Relaxed structures: Sn3Ge12Si

In Sn3Ge12Si, one Sn atom in 9 (site 2 of 3) was replaced by C, Al or In. All runs used one cell of 48 atoms, in which the atoms and the lattice relaxed.

Sn3Ge12Si (P3m1), relaxed in r2SCAN+rVV10:
{"group": "P3m1", "cell": {"a": 4.099, "c": 26.999}, "sites": [["Ge", "1a", 0, 0, 0.0346], ["Ge", "1a", 0, 0, 0.1988], ["Ge", "1a", 0, 0, 0.4535], ["Ge", "1a", 0, 0, 0.7081], ["Ge", "1a", 0, 0, 0.7987], ["Ge", "1b", "1/3", "2/3", 0.1696], ["Ge", "1b", "1/3", "2/3", 0.588], ["Ge", "1b", "1/3", "2/3", 0.679], ["Ge", "1c", "2/3", "1/3", 0.3332], ["Ge", "1c", "2/3", "1/3", 0.4243], ["Ge", "1c", "2/3", "1/3", 0.8276], ["Ge", "1c", "2/3", "1/3", 0.9195], ["Si", "1a", 0, 0, 0.9465], ["Sn", "1a", 0, 0, 0.2963], ["Sn", "1a", 0, 0, 0.5509], ["Sn", "1b", "1/3", "2/3", 0.0715]]}

Sn3Ge12Si (P3m1), relaxed in HSE06:
{"group": "P3m1", "cell": {"a": 4.121, "c": 27.101}, "sites": [["Ge", "1a", 0, 0, 0.201], ["Ge", "1a", 0, 0, 0.2919], ["Ge", "1a", 0, 0, 0.5467], ["Ge", "1a", 0, 0, 0.8013], ["Ge", "1a", 0, 0, 0.9651], ["Ge", "1b", "1/3", "2/3", 0.3211], ["Ge", "1b", "1/3", "2/3", 0.4123], ["Ge", "1b", "1/3", "2/3", 0.8304], ["Ge", "1c", "2/3", "1/3", 0.0802], ["Ge", "1c", "2/3", "1/3", 0.1722], ["Ge", "1c", "2/3", "1/3", 0.5758], ["Ge", "1c", "2/3", "1/3", 0.667], ["Si", "1a", 0, 0, 0.0533], ["Sn", "1a", 0, 0, 0.4493], ["Sn", "1a", 0, 0, 0.7037], ["Sn", "1b", "1/3", "2/3", 0.9286]]}

Sn3Ge12Si (P3m1), relaxed in LC-ωPBE:
{"group": "P3m1", "cell": {"a": 4.02, "c": 26.581}, "sites": [["Ge", "1a", 0, 0, 0.2019], ["Ge", "1a", 0, 0, 0.2927], ["Ge", "1a", 0, 0, 0.5464], ["Ge", "1a", 0, 0, 0.8006], ["Ge", "1a", 0, 0, 0.964], ["Ge", "1b", "1/3", "2/3", 0.322], ["Ge", "1b", "1/3", "2/3", 0.4131], ["Ge", "1b", "1/3", "2/3", 0.8303], ["Ge", "1c", "2/3", "1/3", 0.0804], ["Ge", "1c", "2/3", "1/3", 0.1723], ["Ge", "1c", "2/3", "1/3", 0.5761], ["Ge", "1c", "2/3", "1/3", 0.6672], ["Si", "1a", 0, 0, 0.0526], ["Sn", "1a", 0, 0, 0.449], ["Sn", "1a", 0, 0, 0.7032], ["Sn", "1b", "1/3", "2/3", 0.9281]]}

C substituting for Sn (site 2 of 3) in Sn3Ge12Si (P3m1), 1 in 9, relaxed in r2SCAN:
{"group": "P31m", "cell": {"a": 7.046, "c": 26.755}, "sites": [["C", "1a", 0, 0, 0.0696], ["Ge", "1a", 0, 0, 0.1496], ["Ge", "1a", 0, 0, 0.5881], ["Ge", "1a", 0, 0, 0.6799], ["Ge", "2b", "1/3", "2/3", 0.168], ["Ge", "2b", "1/3", "2/3", 0.5882], ["Ge", "2b", "1/3", "2/3", 0.6804], ["Ge", "3c", 0, 0.2755, 0.0432], ["Ge", "3c", 0, 0.3242, 0.1916], ["Ge", "3c", 0, 0.3316, 0.8021], ["Ge", "3c", 0, 0.3325, 0.7103], ["Ge", "3c", 0, 0.3327, 0.4512], ["Ge", "3c", 0, 0.6619, 0.3289], ["Ge", "3c", 0, 0.6621, 0.9251], ["Ge", "3c", 0, 0.6636, 0.8321], ["Ge", "3c", 0, 0.6654, 0.4209], ["Si", "3c", 0, 0.3226, 0.9535], ["Sn", "2b", "1/3", "2/3", 0.0708], ["Sn", "3c", 0, 0.3261, 0.2905], ["Sn", "3c", 0, 0.3333, 0.5498]]}

C substituting for Sn (site 2 of 3) in Sn3Ge12Si (P3m1), 1 in 9, relaxed in PBEsol:
{"group": "P31m", "cell": {"a": 7.036, "c": 26.712}, "sites": [["C", "1a", 0, 0, 0.0694], ["Ge", "1a", 0, 0, 0.1485], ["Ge", "1a", 0, 0, 0.5886], ["Ge", "1a", 0, 0, 0.6806], ["Ge", "2b", "1/3", "2/3", 0.1678], ["Ge", "2b", "1/3", "2/3", 0.5889], ["Ge", "2b", "1/3", "2/3", 0.6812], ["Ge", "3c", 0, 0.2743, 0.0432], ["Ge", "3c", 0, 0.3233, 0.1907], ["Ge", "3c", 0, 0.3312, 0.8027], ["Ge", "3c", 0, 0.3323, 0.7109], ["Ge", "3c", 0, 0.3326, 0.4511], ["Ge", "3c", 0, 0.6606, 0.3287], ["Ge", "3c", 0, 0.6617, 0.9256], ["Ge", "3c", 0, 0.6632, 0.8324], ["Ge", "3c", 0, 0.6653, 0.4209], ["Si", "3c", 0, 0.3227, 0.9536], ["Sn", "2b", "1/3", "2/3", 0.0703], ["Sn", "3c", 0, 0.3247, 0.2894], ["Sn", "3c", 0, 0.3333, 0.5497]]}

C substituting for Sn (site 2 of 3) in Sn3Ge12Si (P3m1), 1 in 9, relaxed in r2SCAN+rVV10:
{"group": "P31m", "cell": {"a": 7.018, "c": 26.661}, "sites": [["C", "1a", 0, 0, 0.0697], ["Ge", "1a", 0, 0, 0.1495], ["Ge", "1a", 0, 0, 0.5881], ["Ge", "1a", 0, 0, 0.68], ["Ge", "2b", "1/3", "2/3", 0.1681], ["Ge", "2b", "1/3", "2/3", 0.5883], ["Ge", "2b", "1/3", "2/3", 0.6804], ["Ge", "3c", 0, 0.2755, 0.0432], ["Ge", "3c", 0, 0.3237, 0.1916], ["Ge", "3c", 0, 0.3315, 0.8021], ["Ge", "3c", 0, 0.3325, 0.7103], ["Ge", "3c", 0, 0.3327, 0.4511], ["Ge", "3c", 0, 0.6616, 0.329], ["Ge", "3c", 0, 0.6619, 0.9251], ["Ge", "3c", 0, 0.6636, 0.8321], ["Ge", "3c", 0, 0.6654, 0.421], ["Si", "3c", 0, 0.3227, 0.9535], ["Sn", "2b", "1/3", "2/3", 0.0709], ["Sn", "3c", 0, 0.3258, 0.2903], ["Sn", "3c", 0, 0.3333, 0.5496]]}

C substituting for Sn (site 2 of 3) in Sn3Ge12Si (P3m1), 1 in 9, relaxed in LC-ωPBE:
{"group": "P31m", "cell": {"a": 6.899, "c": 26.223}, "sites": [["C", "1a", 0, 0, 0.0708], ["Ge", "1a", 0, 0, 0.1509], ["Ge", "1a", 0, 0, 0.5872], ["Ge", "1a", 0, 0, 0.6791], ["Ge", "2b", "1/3", "2/3", 0.1692], ["Ge", "2b", "1/3", "2/3", 0.5873], ["Ge", "2b", "1/3", "2/3", 0.6795], ["Ge", "3c", 0, 0.2767, 0.0436], ["Ge", "3c", 0, 0.3233, 0.193], ["Ge", "3c", 0, 0.3319, 0.8011], ["Ge", "3c", 0, 0.3327, 0.7092], ["Ge", "3c", 0, 0.3328, 0.4512], ["Ge", "3c", 0, 0.6621, 0.329], ["Ge", "3c", 0, 0.6622, 0.9243], ["Ge", "3c", 0, 0.6642, 0.8314], ["Ge", "3c", 0, 0.6656, 0.4211], ["Si", "3c", 0, 0.323, 0.9533], ["Sn", "2b", "1/3", "2/3", 0.0723], ["Sn", "3c", 0, 0.3265, 0.2916], ["Sn", "3c", 0, 0.3332, 0.5497]]}

Al substituting for Sn (site 2 of 3) in Sn3Ge12Si (P3m1), 1 in 9, spin-polarized, relaxed in r2SCAN:
{"group": "P31m", "cell": {"a": 7.086, "c": 27.128}, "sites": [["Al", "1a", 0, 0, 0.0724], ["Ge", "1a", 0, 0, 0.165], ["Ge", "1a", 0, 0, 0.5884], ["Ge", "1a", 0, 0, 0.6791], ["Ge", "2b", "1/3", "2/3", 0.1685], ["Ge", "2b", "1/3", "2/3", 0.5884], ["Ge", "2b", "1/3", "2/3", 0.6791], ["Ge", "3c", 0, 0.3157, 0.0363], ["Ge", "3c", 0, 0.3302, 0.1972], ["Ge", "3c", 0, 0.3332, 0.7992], ["Ge", "3c", 0, 0.3333, 0.7087], ["Ge", "3c", 0, 0.3333, 0.4531], ["Ge", "3c", 0, 0.6664, 0.829], ["Ge", "3c", 0, 0.6665, 0.3328], ["Ge", "3c", 0, 0.6666, 0.4236], ["Ge", "3c", 0, 0.6667, 0.9206], ["Si", "3c", 0, 0.3332, 0.9486], ["Sn", "2b", "1/3", "2/3", 0.0703], ["Sn", "3c", 0, 0.3331, 0.2946], ["Sn", "3c", 0, 0.3333, 0.5505]]}

Al substituting for Sn (site 2 of 3) in Sn3Ge12Si (P3m1), 1 in 9, spin-polarized, relaxed in PBEsol:
{"group": "P31m", "cell": {"a": 7.082, "c": 27.075}, "sites": [["Al", "1a", 0, 0, 0.0729], ["Ge", "1a", 0, 0, 0.1653], ["Ge", "1a", 0, 0, 0.5887], ["Ge", "1a", 0, 0, 0.6797], ["Ge", "2b", "1/3", "2/3", 0.1683], ["Ge", "2b", "1/3", "2/3", 0.5887], ["Ge", "2b", "1/3", "2/3", 0.6797], ["Ge", "3c", 0, 0.3149, 0.0358], ["Ge", "3c", 0, 0.3304, 0.1971], ["Ge", "3c", 0, 0.3332, 0.7996], ["Ge", "3c", 0, 0.3333, 0.7089], ["Ge", "3c", 0, 0.3333, 0.4532], ["Ge", "3c", 0, 0.6664, 0.8286], ["Ge", "3c", 0, 0.6666, 0.3328], ["Ge", "3c", 0, 0.6666, 0.4239], ["Ge", "3c", 0, 0.6668, 0.9204], ["Si", "3c", 0, 0.3334, 0.9479], ["Sn", "2b", "1/3", "2/3", 0.0701], ["Sn", "3c", 0, 0.3333, 0.2944], ["Sn", "3c", 0, 0.3333, 0.5505]]}

Al substituting for Sn (site 2 of 3) in Sn3Ge12Si (P3m1), 1 in 9, spin-polarized, relaxed in r2SCAN+rVV10:
{"group": "P31m", "cell": {"a": 7.056, "c": 27.038}, "sites": [["Al", "1a", 0, 0, 0.0726], ["Ge", "1a", 0, 0, 0.165], ["Ge", "1a", 0, 0, 0.5884], ["Ge", "1a", 0, 0, 0.6791], ["Ge", "2b", "1/3", "2/3", 0.1685], ["Ge", "2b", "1/3", "2/3", 0.5884], ["Ge", "2b", "1/3", "2/3", 0.6792], ["Ge", "3c", 0, 0.3155, 0.0363], ["Ge", "3c", 0, 0.3302, 0.1972], ["Ge", "3c", 0, 0.3332, 0.7992], ["Ge", "3c", 0, 0.3333, 0.7088], ["Ge", "3c", 0, 0.3333, 0.4531], ["Ge", "3c", 0, 0.6664, 0.8289], ["Ge", "3c", 0, 0.6665, 0.3328], ["Ge", "3c", 0, 0.6666, 0.4236], ["Ge", "3c", 0, 0.6667, 0.9206], ["Si", "3c", 0, 0.3332, 0.9485], ["Sn", "2b", "1/3", "2/3", 0.0703], ["Sn", "3c", 0, 0.3331, 0.2945], ["Sn", "3c", 0, 0.3333, 0.5504]]}

In substituting for Sn (site 2 of 3) in Sn3Ge12Si (P3m1), 1 in 9, relaxed in r2SCAN:
{"group": "P31m", "cell": {"a": 7.11, "c": 27.203}, "sites": [["Ge", "1a", 0, 0, 0.1701], ["Ge", "1a", 0, 0, 0.5882], ["Ge", "1a", 0, 0, 0.6789], ["Ge", "2b", "1/3", "2/3", 0.1697], ["Ge", "2b", "1/3", "2/3", 0.5882], ["Ge", "2b", "1/3", "2/3", 0.6788], ["Ge", "3c", 0, 0.329, 0.0336], ["Ge", "3c", 0, 0.3323, 0.1994], ["Ge", "3c", 0, 0.3335, 0.708], ["Ge", "3c", 0, 0.3335, 0.4539], ["Ge", "3c", 0, 0.3336, 0.7982], ["Ge", "3c", 0, 0.6669, 0.4246], ["Ge", "3c", 0, 0.6671, 0.8271], ["Ge", "3c", 0, 0.6674, 0.9186], ["Ge", "3c", 0, 0.6676, 0.3339], ["In", "1a", 0, 0, 0.0741], ["Si", "3c", 0, 0.3347, 0.9462], ["Sn", "2b", "1/3", "2/3", 0.0713], ["Sn", "3c", 0, 0.3334, 0.5509], ["Sn", "3c", 0, 0.3347, 0.2966]]}

In substituting for Sn (site 2 of 3) in Sn3Ge12Si (P3m1), 1 in 9, relaxed in PBEsol:
{"group": "P31m", "cell": {"a": 7.099, "c": 27.161}, "sites": [["Ge", "1a", 0, 0, 0.1701], ["Ge", "1a", 0, 0, 0.5884], ["Ge", "1a", 0, 0, 0.6792], ["Ge", "2b", "1/3", "2/3", 0.1695], ["Ge", "2b", "1/3", "2/3", 0.5883], ["Ge", "2b", "1/3", "2/3", 0.6791], ["Ge", "3c", 0, 0.3281, 0.0337], ["Ge", "3c", 0, 0.3325, 0.1991], ["Ge", "3c", 0, 0.3335, 0.7081], ["Ge", "3c", 0, 0.3335, 0.4537], ["Ge", "3c", 0, 0.3336, 0.7985], ["Ge", "3c", 0, 0.6669, 0.4246], ["Ge", "3c", 0, 0.6671, 0.8273], ["Ge", "3c", 0, 0.6675, 0.9188], ["Ge", "3c", 0, 0.6678, 0.3338], ["In", "1a", 0, 0, 0.0743], ["Si", "3c", 0, 0.3348, 0.9461], ["Sn", "2b", "1/3", "2/3", 0.0711], ["Sn", "3c", 0, 0.3334, 0.5507], ["Sn", "3c", 0, 0.3349, 0.2962]]}

In substituting for Sn (site 2 of 3) in Sn3Ge12Si (P3m1), 1 in 9, relaxed in r2SCAN+rVV10:
{"group": "P31m", "cell": {"a": 7.081, "c": 27.11}, "sites": [["Ge", "1a", 0, 0, 0.1702], ["Ge", "1a", 0, 0, 0.5883], ["Ge", "1a", 0, 0, 0.6789], ["Ge", "2b", "1/3", "2/3", 0.1697], ["Ge", "2b", "1/3", "2/3", 0.5883], ["Ge", "2b", "1/3", "2/3", 0.6789], ["Ge", "3c", 0, 0.3288, 0.0336], ["Ge", "3c", 0, 0.3324, 0.1994], ["Ge", "3c", 0, 0.3335, 0.7079], ["Ge", "3c", 0, 0.3335, 0.4538], ["Ge", "3c", 0, 0.3336, 0.7982], ["Ge", "3c", 0, 0.6669, 0.4246], ["Ge", "3c", 0, 0.6671, 0.8271], ["Ge", "3c", 0, 0.6674, 0.9186], ["Ge", "3c", 0, 0.6677, 0.334], ["In", "1a", 0, 0, 0.0744], ["Si", "3c", 0, 0.3347, 0.9461], ["Sn", "2b", "1/3", "2/3", 0.0714], ["Sn", "3c", 0, 0.3334, 0.5508], ["Sn", "3c", 0, 0.3348, 0.2965]]}
